Relaxed structures: ZrAu2Ga

In ZrAu2Ga, one Au atom in 16 was replaced by Cu or Cd. All runs used one cell of 32 atoms, in which the atoms and the lattice relaxed.

ZrAu2Ga (Fm-3m), relaxed in PBEsol:
{"group": "Fm-3m", "cell": {"a": 6.574}, "sites": [["Au", "8c", 0.25, 0.25, 0.25], ["Ga", "4b", 0, 0, 0.5], ["Zr", "4a", 0, 0, 0]]}

ZrAu2Ga (Fm-3m), relaxed in r2SCAN+D3(BJ)+SOC:
{"group": "Fm-3m", "cell": {"a": 6.572}, "sites": [["Au", "8c", 0.25, 0.25, 0.25], ["Ga", "4b", 0, 0, 0.5], ["Zr", "4a", 0, 0, 0]]}

ZrAu2Ga (Fm-3m), relaxed in HSE06:
{"group": "Fm-3m", "cell": {"a": 6.614}, "sites": [["Au", "8c", 0.25, 0.25, 0.25], ["Ga", "4b", 0, 0, 0.5], ["Zr", "4a", 0, 0, 0]]}

Cu substituting for Au in ZrAu2Ga (Fm-3m), 1 in 16, relaxed in r2SCAN:
{"group": "F-43m", "cell": {"a": 13.198}, "sites": [["Au", "4b", 0, 0, 0.5], ["Au", "4c", 0.25, 0.25, 0.25], ["Au", "4d", 0.25, 0.25, 0.75], ["Au", "24f", 0, 0, 0.2431], ["Au", "24g", 0.0036, 0.25, 0.25], ["Cu", "4a", 0, 0, 0], ["Ga", "16e", 0.1213, 0.1213, 0.1213], ["Ga", "16e", 0.1252, 0.1252, 0.6252], ["Zr", "16e", 0.1233, 0.1233, 0.3767], ["Zr", "16e", 0.1255, 0.1255, 0.8745]]}

Cu substituting for Au in ZrAu2Ga (Fm-3m), 1 in 16, relaxed in PBEsol:
{"group": "F-43m", "cell": {"a": 13.106}, "sites": [["Au", "4b", 0, 0, 0.5], ["Au", "4c", 0.25, 0.25, 0.25], ["Au", "4d", 0.25, 0.25, 0.75], ["Au", "24f", 0, 0, 0.2479], ["Au", "24g", 0.0001, 0.25, 0.75], ["Cu", "4a", 0, 0, 0], ["Ga", "16e", 0.1212, 0.1212, 0.1212], ["Ga", "16e", 0.1254, 0.1254, 0.6254], ["Zr", "16e", 0.1232, 0.1232, 0.8768], ["Zr", "16e", 0.125, 0.125, 0.375]]}

Cu substituting for Au in ZrAu2Ga (Fm-3m), 1 in 16, relaxed in r2SCAN+D3(BJ)+SOC:
{"group": "F-43m", "cell": {"a": 13.106}, "sites": [["Au", "4b", 0, 0, 0.5], ["Au", "4c", 0.25, 0.25, 0.25], ["Au", "4d", 0.25, 0.25, 0.75], ["Au", "24f", 0, 0, 0.2415], ["Au", "24g", 0.0046, 0.25, 0.25], ["Cu", "4a", 0, 0, 0], ["Ga", "16e", 0.1218, 0.1218, 0.1218], ["Ga", "16e", 0.1251, 0.1251, 0.6251], ["Zr", "16e", 0.1227, 0.1227, 0.3773], ["Zr", "16e", 0.1262, 0.1262, 0.8738]]}

Cu substituting for Au in ZrAu2Ga (Fm-3m), 1 in 16, relaxed in HSE06:
{"group": "F-43m", "cell": {"a": 13.189}, "sites": [["Au", "4a", 0, 0, 0], ["Au", "4c", 0.25, 0.25, 0.25], ["Au", "4d", 0.25, 0.25, 0.75], ["Au", "24f", 0, 0, 0.256], ["Au", "24g", 0.0022, 0.25, 0.25], ["Cu", "4b", 0, 0, 0.5], ["Ga", "16e", 0.1223, 0.1223, 0.3777], ["Ga", "16e", 0.1251, 0.1251, 0.8749], ["Zr", "16e", 0.1236, 0.1236, 0.1236], ["Zr", "16e", 0.125, 0.125, 0.625]]}

Cd substituting for Au in ZrAu2Ga (Fm-3m), 1 in 16, relaxed in r2SCAN:
{"group": "F-43m", "cell": {"a": 13.272}, "sites": [["Au", "4b", 0, 0, 0.5], ["Au", "4c", 0.25, 0.25, 0.25], ["Au", "4d", 0.25, 0.25, 0.75], ["Au", "24f", 0, 0, 0.2358], ["Au", "24g", 0.0071, 0.25, 0.25], ["Cd", "4a", 0, 0, 0], ["Ga", "16e", 0.1237, 0.1237, 0.6237], ["Ga", "16e", 0.1288, 0.1288, 0.1288], ["Zr", "16e", 0.1207, 0.1207, 0.3793], ["Zr", "16e", 0.1315, 0.1315, 0.8685]]}

Cd substituting for Au in ZrAu2Ga (Fm-3m), 1 in 16, relaxed in PBEsol:
{"group": "F-43m", "cell": {"a": 13.18}, "sites": [["Au", "4b", 0, 0, 0.5], ["Au", "4c", 0.25, 0.25, 0.25], ["Au", "4d", 0.25, 0.25, 0.75], ["Au", "24f", 0, 0, 0.2374], ["Au", "24g", 0.0066, 0.25, 0.25], ["Cd", "4a", 0, 0, 0], ["Ga", "16e", 0.1238, 0.1238, 0.6238], ["Ga", "16e", 0.1286, 0.1286, 0.1286], ["Zr", "16e", 0.121, 0.121, 0.379], ["Zr", "16e", 0.131, 0.131, 0.869]]}

Cd substituting for Au in ZrAu2Ga (Fm-3m), 1 in 16, relaxed in r2SCAN+D3(BJ)+SOC:
{"group": "F-43m", "cell": {"a": 13.176}, "sites": [["Au", "4b", 0, 0, 0.5], ["Au", "4c", 0.25, 0.25, 0.25], ["Au", "4d", 0.25, 0.25, 0.75], ["Au", "24f", 0, 0, 0.2358], ["Au", "24g", 0.0076, 0.25, 0.25], ["Cd", "4a", 0, 0, 0], ["Ga", "16e", 0.1238, 0.1238, 0.6238], ["Ga", "16e", 0.1286, 0.1286, 0.1286], ["Zr", "16e", 0.1206, 0.1206, 0.3794], ["Zr", "16e", 0.1314, 0.1314, 0.8686]]}

Cd substituting for Au in ZrAu2Ga (Fm-3m), 1 in 16, relaxed in HSE06:
{"group": "F-43m", "cell": {"a": 13.259}, "sites": [["Au", "4a", 0, 0, 0], ["Au", "4c", 0.25, 0.25, 0.25], ["Au", "4d", 0.25, 0.25, 0.75], ["Au", "24f", 0, 0, 0.2618], ["Au", "24g", 0.0058, 0.25, 0.25], ["Cd", "4b", 0, 0, 0.5], ["Ga", "16e", 0.1238, 0.1238, 0.8762], ["Ga", "16e", 0.1286, 0.1286, 0.3714], ["Zr", "16e", 0.1214, 0.1214, 0.1214], ["Zr", "16e", 0.1306, 0.1306, 0.6306]]}
